Relaxed structures: K2CdHgBr6

In K2CdHgBr6 at 4.5 GPa, every Cd atom was replaced by Mg or Zn. Each began in the structure of K2CdHgBr6, and the atoms and the lattice relaxed at 4.5 GPa within its symmetry.

K2MgHgBr6 (P4/mmm), at 4.5 GPa, relaxed in PBEsol (Quantum ESPRESSO):
{"group": "P4/mmm", "cell": {"a": 5.169, "c": 10.455}, "sites": [["Br", "2e", 0, 0.5, 0.5], ["Br", "2f", 0, 0.5, 0], ["Br", "2h", 0.5, 0.5, 0.2608], ["Hg", "1c", 0.5, 0.5, 0], ["K", "2g", 0, 0, 0.2638], ["Mg", "1d", 0.5, 0.5, 0.5]]}

K2ZnHgBr6 (P4/mmm), at 4.5 GPa, relaxed in PBEsol (Quantum ESPRESSO):
{"group": "P4/mmm", "cell": {"a": 5.159, "c": 10.301}, "sites": [["Br", "2e", 0, 0.5, 0.5], ["Br", "2f", 0, 0.5, 0], ["Br", "2h", 0.5, 0.5, 0.2647], ["Hg", "1c", 0.5, 0.5, 0], ["K", "2g", 0, 0, 0.2706], ["Zn", "1d", 0.5, 0.5, 0.5]]}
